In4GaAs3Bi2 (Imm2)

In4GaAs3Bi2 was built from In4GaAs3Sb2 (Imm2; itself made from InAs by substitution) by replacing Sb by Bi.

How was it computed?
The geometry is from r2SCAN (VASP, 450 eV cutoff) under symmetry constraints. Values from PBEsol (VASP) and the machine-learned potential MACE-MPA-0 follow a separate relaxation.

Computing times, on virtual CPUs of a shared Intel Xeon server
Method | k-points | One run
r2SCAN (VASP) | 8×8×8 | not given
r2SCAN (GPAW) | 8×8×8 | 50 min on 8 CPUs
PBEsol (VASP) | 8×8×8 | not given
MACE-MPA-0 | n/a | under 1 s on 1 CPU
One run is the wall time to compute the 10-atom cell from scratch, at fixed geometry with those k-points, plus any analysis of its bands, orbitals and charges, which differs between methods.

A machine-learned potential finds that this structure, once disturbed, distorts and gains at least 37 meV per atom. The density of states is a broadened average over interpolated bands, and can be 20% or more from the value at the Fermi level itself.

What does the calculation predict?
Method | Formation energy (eV/atom) | Volume per atom (Å³) | Density of states at E_F (states/eV per atom)
r2SCAN | −0.037 | 25.37 | 0.44
PBEsol | 0.009 | 24.81 | 0.47
MACE-MPA-0 | 0.009 | 25.91 | n/a

It has no band gap in r2SCAN, and the states at the Fermi level are mainly Bi p and As p.

What is known of its stability?
At 0 K, MACE-MPA-0 finds it unstable, with imaginary vibration at the zone centre (down to 79i cm⁻¹).

Where are the atoms?
The crystal is orthorhombic (Imm2). Its primitive cell in POSCAR format:
In4GaAs3Bi2
1.0
0 -3.9675 0
0 0 5.8584
-10.9136 1.9837 -2.9292
Ga As In Bi
1 3 4 2
Direct
0.4137 0.9137 0.8275
0.9913 0.9913 0.9826
0.4086 0.4086 0.8173
0.5917 0.5917 0.1834
0.9995 0.4995 0.9989
0.8238 0.3238 0.6477
0.1798 0.6798 0.3596
0.5866 0.0866 0.1733
0.7979 0.7979 0.5959
0.2069 0.2069 0.4138